Crystal record: Mo2Sb3 (R-3c)

Mo2Sb3 was modelled from Fe2Sb3 (R-3c) by replacing Fe by Mo.

Method
PBEsol: plane-wave DFT (our DFT code), gave the structure
HSE06: hybrid DFT (our DFT code), relaxed for itself
MACE-MPA-0: machine-learned potential, relaxed for itself
HSE12: hybrid DFT (our DFT code), relaxed for itself

Computing times, on virtual CPUs of a shared AMD EPYC server
Method | k-points | One run
PBEsol (our DFT code) | 7×7×7 | 44 s on 1 CPU
v2-sregTM (VASP) | 7×7×7 | not given
HSE06 (our DFT code) | 7×7×7 | 49 s on 16 CPUs
HSE12 (our DFT code) | 7×7×7 | 44 s on 16 CPUs
MACE-MPA-0 | n/a | under 1 s on 1 CPU
PBEsol+DMFT (w2dynamics) | 6×6×6 | not given
One run is the wall time to compute the 10-atom cell from scratch, at fixed geometry with those k-points, plus any analysis of its bands, orbitals and charges, which differs between methods. DMFT's k-points and times are for primitive cells, which can have fewer atoms, and one run covers its bands and all the iterations of its loop.

The cell's proportions changed by 26% as it relaxed. HSE06 tends to make a metal's bands too wide and its moments too large, so a GGA is often nearer to measurement. HSE12 tends to make a metal's bands too wide and its moments too large, so a GGA is often nearer to measurement. HSE12 is a refit of the screened hybrid HSE06, with more exact exchange. The density of states is a broadened average over interpolated bands, and can be 20% or more from the value at the Fermi level itself.

Properties
Property | Method and value
Formation energy (eV/atom) | PBEsol gives 0.213, HSE06 gives 0.219, MACE-MPA-0 gives 0.139
Volume per atom (Å³) | PBEsol gives 22.32, HSE06 gives 22.31, MACE-MPA-0 gives 22.79, HSE12 gives 22.19
Bulk modulus (GPa) | PBEsol gives 104, MACE-MPA-0 gives 97
Density of states at E_F (states/eV per atom) | PBEsol gives 0.97, HSE06 gives 0.69, HSE12 gives 0.61
Shear modulus (GPa) | PBEsol gives 21, MACE-MPA-0 gives 29
Highest phonon at Γ (cm⁻¹) | PBEsol gives 249, MACE-MPA-0 gives 208

It has no band gap in PBEsol, and the states at the Fermi level are mainly Mo d and Sb p. It has none in HSE06 or HSE12 either. r2SCAN in the program VASP has no result, as it relaxes the crystal to another structure. Dynamical mean-field theory (PBEsol+DMFT in w2dynamics; U = 3.2 eV and J = 0.53 eV on Mo d; a static U of 2 eV on Sb p) describes the paramagnet at 600 K. Such results depend on U and J, and some true Mott insulators stay metals. The paramagnet is a Fermi liquid. It has a mass enhancement of 1.2 and no large unscreened d moment.

Stability
At 0 K, PBEsol finds no imaginary vibration at the zone centre. In PBEsol it is unstable against its elements.

Structure
Trigonal, R-3c (No. 167, hexagonal axes), with a = 6.241 Å, c = 19.851 Å
Mo 12c (0, 0, 0.1718)
Sb 18e (0, 0.3620, 1/4)